Crystal record: Sr2YLaIr (P4/mmm)

This crystal was built from Sr2CaLaIr (P4/mmm) by replacing Ca by Y.

How was it computed?
The geometry is from r2SCAN (our DFT code, 500 eV cutoff) under symmetry constraints. Values from the hybrid HSE06 (our DFT code) follow a separate relaxation.

Computing times, on virtual CPUs of a shared AMD EPYC server
Method | k-points | One run
r2SCAN (our DFT code) | 7×7×7 | 43 s on 1 CPU
revTPSS (VASP) | 7×7×7 | not given
r2SCAN-L (VASP) | 7×7×7 | not given
HISS (our DFT code) | 6×6×6 | 61 s on 4 CPUs
HSE06 (our DFT code) | 6×6×6 | 54 s on 4 CPUs
One run is the wall time to compute the 5-atom cell from scratch, at fixed geometry with those k-points, plus any analysis of its bands, orbitals and charges, which differs between methods.

The plasma energy is the unscreened one, from the bands' slopes on the Fermi surface, which was sampled on a fine grid of its own, and not on the k-mesh. It is not the plasmon's energy, which is shifted by transitions between bands. Among metals that have been measured, Drude fits to optical data mostly come within 10% of such values for simple and noble metals. They are up to about 40% lower for transition metals and their compounds, and lower still for strongly correlated ones. The mean over directions is a root mean square. Spin-orbit coupling can matter with Ir: in tests on metals with 5d elements, it lowered the plasma energy by 5% typically and 17% at most. The product ρλ of resistivity and mean free path follows from the Fermi surface alone, which was sampled on a fine grid of its own, and not on the k-mesh. It assumes one mean free path λ for all electrons, and gives neither ρ nor λ by itself. The smaller it is, the less resistivity a thin film's or wire's surfaces add. As a guide to real films it is rough: among metals that have been measured, fits to resistivity against thickness match it for some, and are larger for most, at times tenfold. The mean over directions is a harmonic one. Spin-orbit coupling can matter with Ir: in tests on W and Pt, it raised ρλ by 10 to 25%. HSE06 tends to make a metal's bands too wide and its moments too large, so a GGA is often nearer to measurement.

What does the calculation predict?
Method | Formation energy (eV/atom) | Volume per atom (Å³) | Drude plasma energy (mean over directions), in eV | Resistivity times mean free path, ρλ (mean over directions), in 10⁻¹⁶ Ω m²
r2SCAN | −0.050 | 38.99 | 2.55 | 29.7
HSE06 | −0.028 | 39.01 | n/a | n/a

It has no band gap in r2SCAN. It has none in HISS or HSE06 either. RevTPSS in the program VASP disagrees on the formation energy, giving 0.107 eV/atom. Local-orbital BLYP in the program SIESTA disagrees on the formation energy, giving −0.170 eV/atom.

What is known of its stability?
At 0 K, PBEsol in our DFT code finds an imaginary vibration in a supercell of 40 atoms, which may only come from too few k-points, though PBEsol in the program VASP finds no imaginary vibration at the zone centre.

Where are the atoms?
The crystal is tetragonal (P4/mmm). Its primitive cell in POSCAR format:
Sr2YLaIr
1.0
5.9639 0 0
0 5.9639 0
0 0 5.4812
Y Sr La Ir
1 2 1 1
Direct
0 0 0
0 0.5 0.5
0.5 0 0.5
0.5 0.5 0
0.5 0.5 0.5